Relaxed structures: Hg2ZnTe3

One point defect at a time was put into Hg2ZnTe3: Zn vacancy; Zn-on-Hg antisite; Li interstitial. The perfect cell has 24 atoms. Its lattice was held, and the atoms relaxed.

A neutral Zn vacancy in Hg2ZnTe3 (C2), 24-atom cell, relaxed in PBEsol:
23
Lattice="7.4296 -4.5713 0.1672 -7.4296 -4.5713 -0.1672 -0.2146 -4.5713 -10.0444" pbc="T T T"
Te -3.894 -9.396 -10.114
Hg -5.179 -7.643 -8.429
Hg -1.504 -5.316 -8.417
Hg 2.259 -7.677 -8.243
Hg -1.24 -10.214 -7.94
Te -2.1 -7.999 -6.592
Te 1.624 -10.214 -6.489
Te 1.633 -5.703 -6.475
Te 5.344 -8.138 -6.237
Zn -0.05 -2.57 -5.068
Zn -0.164 -7.142 -4.977
Zn 3.607 -4.853 -4.939
Te 1.871 -8.138 -3.64
Te -1.839 -5.643 -3.555
Te 1.885 -3.428 -3.453
Te 5.582 -5.703 -3.402
Hg 1.025 -5.643 -2.104
Hg -2.465 -7.643 -1.782
Hg -6.14 -5.316 -1.795
Hg -2.473 -3.105 -1.802
Te 0 -7.122 0
Te 0 -2.523 0
Te 3.679 -4.825 0.07

A neutral Zn-on-Hg antisite in Hg2ZnTe3 (C2), 24-atom cell, relaxed in PBEsol:
24
Lattice="7.4296 -4.5713 0.1672 -7.4296 -4.5713 -0.1672 -0.2146 -4.5713 -10.0444" pbc="T T T"
Te -3.892 -9.396 -10.124
Te 3.456 -9.29 -9.86
Te -0.149 -7.177 -9.941
Hg -5.214 -7.675 -8.463
Hg -1.458 -9.983 -8.342
Zn 1.908 -7.903 -8.258
Hg -1.467 -5.399 -8.336
Te -2.084 -8.015 -6.565
Te 1.748 -5.872 -6.597
Te 1.662 -10.225 -6.539
Te 5.391 -7.977 -6.407
Zn -0.074 -7.141 -5.078
Zn -3.805 -4.834 -5.111
Zn 3.614 -4.955 -4.956
Zn -0.093 -2.584 -5.005
Te -1.838 -5.715 -3.585
Te 1.839 -8.033 -3.455
Te 1.899 -3.436 -3.499
Te 5.609 -5.682 -3.355
Hg -2.53 -7.616 -1.754
Hg -6.085 -5.464 -1.808
Hg -2.54 -3.096 -1.834
Hg 1.31 -5.396 -1.686
Te 0.002 -7.131 -0.022

A neutral Li interstitial in Hg2ZnTe3 (C2), 24-atom cell, relaxed in PBEsol:
25
Lattice="7.4296 -4.5713 0.1672 -7.4296 -4.5713 -0.1672 -0.2146 -4.5713 -10.0444" pbc="T T T"
Te 3.563 -9.515 -9.938
Li 0.935 -9.449 -8.971
Hg -5.253 -7.795 -8.376
Hg -1.77 -10.183 -8.341
Hg 2.758 -7.385 -8.292
Hg -1.478 -5.531 -8.28
Te -2.097 -8.035 -6.612
Te 1.65 -10.319 -6.441
Te 5.424 -8.053 -6.378
Te 1.607 -5.703 -6.431
Zn -3.791 -4.893 -5.107
Zn -0.164 -7.24 -5.027
Zn -0.067 -2.597 -4.963
Zn 3.577 -4.841 -4.927
Te -1.825 -5.692 -3.563
Te 1.846 -8.022 -3.516
Te 5.586 -5.682 -3.449
Te 1.884 -3.423 -3.394
Hg -6.16 -5.426 -1.881
Hg -2.542 -7.694 -1.827
Hg 1.274 -5.574 -1.82
Hg -2.444 -2.987 -1.707
Te -3.752 -4.862 -0.145
Te -0.021 -7.216 -0.011
Te 0.002 -2.592 -0.02
